CsLi3H4 (Pm-3m)

This crystal was modelled from KLi3H4 (Pm-3m; itself made from KNa3H4 by substitution) by replacing K by Cs.

How was it computed?
Structure relaxed by r2SCAN in the program VASP. Also run on that structure: the hybrid HSE06 (VASP). Relaxed separately: PBEsol (Quantum ESPRESSO).

Computing times, on virtual CPUs of a shared Intel Xeon server
Method | k-points | One run
r2SCAN (VASP) | 8×8×8 | not given
r2SCAN (GPAW) | 8×8×8 | 2.4 min on 2 CPUs
PBEsol (Quantum ESPRESSO) | 8×8×8 | not given
r2SCAN+SOC (VASP) | 8×8×8 | not given
HSE06 (VASP) | 5×5×5 | not given
One run is the wall time to compute the 8-atom cell from scratch, at fixed geometry with those k-points, plus any analysis of its bands, orbitals and charges, which differs between methods.

A machine-learned potential finds that this structure, once disturbed, distorts and gains at least 363 meV per atom.

What does the calculation predict?
Property | r2SCAN | HSE06 | PBEsol
Band gap (eV) | 2.15 | 2.53 | 1.43
Formation energy (eV/atom) | 0.058 | n/a | 0.062
Volume per atom (Å³) | 18.15 | n/a | 17.39
Bulk modulus (GPa) | n/a | n/a | 20
Harmonic-mean electron mass (m_e) | 0.618 | n/a | 0.602
Harmonic-mean hole mass (m_e) | 0.62 | n/a | 0.54

In r2SCAN the gap is indirect; the valence edge is mainly H s and Cs p.

What is known of its stability?
At 0 K, PBEsol finds it unstable, with imaginary vibration at the zone centre (down to 631i cm⁻¹). In r2SCAN it is unstable against its elements.

Where are the atoms?
The crystal is cubic (Pm-3m). Its primitive cell in JSON:
{"lattice_angstrom": [[5.2564, 0.0, 0.0], [0.0, 5.2564, 0.0], [0.0, 0.0, 5.2564]], "species": ["H", "H", "H", "H", "Li", "Li", "Li", "Cs"], "fractional": [[0.0, 0.0, 0.0], [0.5, 0.5, 0.0], [0.5, 0.0, 0.5], [0.0, 0.5, 0.5], [0.0, 0.0, 0.5], [0.0, 0.5, 0.0], [0.5, 0.0, 0.0], [0.5, 0.5, 0.5]]}